Cubic CaZn2In from first principles

This crystal was modelled from CaAu2In (Fm-3m) by replacing Au by Zn.

The geometry is from r2SCAN (our DFT code, 500 eV cutoff) under symmetry constraints. Values from PBEsol (our DFT code) and the machine-learned potential PET-OMAD-S follow a separate relaxation.

Computing times, on virtual CPUs of a shared AMD EPYC server
Method | k-points | One run
r2SCAN (our DFT code) | 9×9×9 | 22 s on 1 CPU
PBEsol (our DFT code) | 9×9×9 | 9.9 s on 1 CPU
rSCAN (GPAW) | 9×9×9 | not given
r2SCAN-L (VASP) | 9×9×9 | not given
HSE06 (our DFT code) | 7×7×7 | 45 s on 2 CPUs
HISS+SOC (our DFT code) | 7×7×7 | 55 s on 8 CPUs
PET-OMAD-S | n/a | under 1 s on 1 CPU
One run is the wall time to compute the 4-atom cell from scratch, at fixed geometry with those k-points, plus any analysis of its bands, orbitals and charges, which differs between methods.

The plasma energy is the unscreened one, from the bands' slopes on the Fermi surface, which was sampled on a fine grid of its own, and not on the k-mesh. It is not the plasmon's energy, which is shifted by transitions between bands. Among metals that have been measured, Drude fits to optical data mostly come within 10% of such values for simple and noble metals. They are up to about 40% lower for transition metals and their compounds, and lower still for strongly correlated ones. The resistivity is only the part that phonons cause in a perfect, ordered crystal, by the Boltzmann equation with harmonic phonons and no thermal expansion. In tests, half of 74 compounds measured 1.1 to 2 times r2SCAN's value, or 1.2 to 2.1 times PBEsol's, in part from their defects. A quarter measured more, carbides often several times as much, and a few about a third less than was computed.

Property | r2SCAN | PBEsol | PET-OMAD-S
Formation energy (eV/atom) | −0.257 | −0.241 | −0.255
Volume per atom (Å³) | 20.26 | 19.71 | 19.70
Resistivity from phonons at 300 K (mean over directions), in μΩ cm | 9.7 | 9.2 | n/a
Drude plasma energy (mean over directions), in eV | 6.82 | 6.75 | n/a

It has no band gap in r2SCAN. It has none in HSE06 or HISS+SOC either.

At 0 K, r2SCAN finds no imaginary vibration in a supercell of 108 atoms.

The crystal is cubic (Fm-3m). Its primitive cell in POSCAR format:
CaZn2In
1.0
0 3.4345 3.4345
3.4345 0 3.4345
3.4345 3.4345 0
Ca In Zn
1 1 2
Direct
0 0 0
0.5 0.5 0.5
0.25 0.25 0.25
0.75 0.75 0.75